Computed properties of Mn4GeTe5 (R-3m)

Mn4GeTe5 was modelled from Sn4GeTe5 (R-3m) by replacing Sn by Mn.

Method
Structure relaxed by r2SCAN in a DFT program. Relaxed separately: PBEsol and the machine-learned potential PET-OMat-S.

Computing times, on virtual CPUs of a shared AMD EPYC server
Method | k-points | One run
r2SCAN | 8×8×8 | 80 s on 4 CPUs
PBEsol | 8×8×8 | 72 s on 2 CPUs
r2SCAN+rVV10 | 8×8×8 | 3.9 min on 8 CPUs
HSE06 | 5×5×5 | 2.2 min on 12 CPUs
PET-OMat-S | n/a | under 1 s on 1 CPU
One run is the wall time to compute the 10-atom cell from scratch, at fixed geometry with those k-points, plus any analysis of its bands, orbitals and charges, which differs between methods.

r2SCAN tends to overstate a metal's moments. The formation energy's elemental references include antiferromagnetic fcc Mn. The density of states is a broadened average over interpolated bands, and can be 20% or more from the value at the Fermi level itself. Bulk Mn4GeTe5 was computed with parallel spins. At its relaxed geometry under PBEsol, the lower of two antiparallel starts ends about 45 meV per magnetic atom lower, so the moment, gap and stability given are not the ground state's.

Structure
The crystal is trigonal (R-3m). Its primitive cell in POSCAR format:
Mn4GeTe5
1.0
2.0825 3.6071 0
-2.0825 3.6071 0
0 -2.4047 17.0106
Ge Mn Te
1 4 5
Direct
0 0 0
0.1998 0.1998 0.5994
0.8002 0.8002 0.4006
0.4007 0.4007 0.2021
0.5993 0.5993 0.7979
0.5 0.5 0.5
0.1002 0.1002 0.3007
0.8998 0.8998 0.6993
0.2986 0.2986 0.8957
0.7014 0.7014 0.1043

Properties
Property | Method and value
Formation energy (eV/atom) | r2SCAN gives −0.397, PBEsol gives 0.047, PET-OMat-S gives −0.076
Spin moment per atom (μB) | r2SCAN gives 2.00, PBEsol gives 1.79
Volume per atom (Å³) | r2SCAN gives 25.56, PBEsol gives 22.89, PET-OMat-S gives 24.85
Bulk modulus (GPa) | r2SCAN gives 55, PBEsol gives 43, PET-OMat-S gives 44
Density of states at E_F (states/eV per atom) | r2SCAN gives 0.12, PBEsol gives 0.58
Shear modulus (GPa) | r2SCAN gives 32, PBEsol gives 31, PET-OMat-S gives 25

It has no band gap in r2SCAN.

Stability
At 0 K, PBEsol finds no imaginary vibration at the zone centre.